Tetragonal Fe3Co2Pt7 from first principles

This crystal was derived from Fe3Co2Ni7 (P-4m2; itself made from Ni3Fe by substitution) by replacing Ni by Pt.

How was it computed?
The geometry is from PBEsol (VASP, 500 eV cutoff) under symmetry constraints. Values from the machine-learned potential MACE-MPA-0 follow a separate relaxation.

Computing times, on virtual CPUs of a shared server
Method | k-points | One run
PBEsol (VASP) | 10×10×3 | 2.7 min on 12 CPUs
r2SCAN (VASP) | 10×10×3 | 9 min on 16 CPUs
MACE-MPA-0 | n/a | under 1 s on 1 CPU
One run is the wall time to compute the 12-atom cell from scratch, at fixed geometry with those k-points, plus any analysis of its bands, orbitals and charges, which differs between methods.

The spins were started parallel, and another order may lie lower.

Where are the atoms?
The crystal is tetragonal (P-4m2). Its primitive cell in JSON:
{"lattice_angstrom": [[-3.7867, 0.0, 0.0], [0.0, -3.7867, 0.0], [0.0, 0.0, 11.3561]], "species": ["Fe", "Fe", "Fe", "Co", "Co", "Pt", "Pt", "Pt", "Pt", "Pt", "Pt", "Pt"], "fractional": [[0.0, 0.0, 0.0], [0.0, 0.0, 0.6752], [0.0, 0.0, 0.3248], [0.5, 0.0, 0.8358], [0.0, 0.5, 0.1642], [0.0, 0.5, 0.836], [0.5, 0.5, 0.0], [0.5, 0.0, 0.498], [0.0, 0.5, 0.502], [0.5, 0.5, 0.6732], [0.5, 0.0, 0.164], [0.5, 0.5, 0.3268]]}

What does the calculation predict?
Formation energy (eV/atom): PBEsol gives −0.168, MACE-MPA-0 gives −0.191
Spin moment per atom (μB): PBEsol gives 1.24
Volume per atom (Å³): PBEsol gives 13.57, MACE-MPA-0 gives 14.26
Bulk modulus (GPa): MACE-MPA-0 gives 239

It has no band gap in PBEsol, and the states at the Fermi level are mainly Pt d, Fe d and Co d. LDA in the program GPAW has no result, as it didn't converge within the allowed steps.

What is known of its stability?
At 0 K, MACE-MPA-0 finds no imaginary vibration in a supercell of 48 atoms.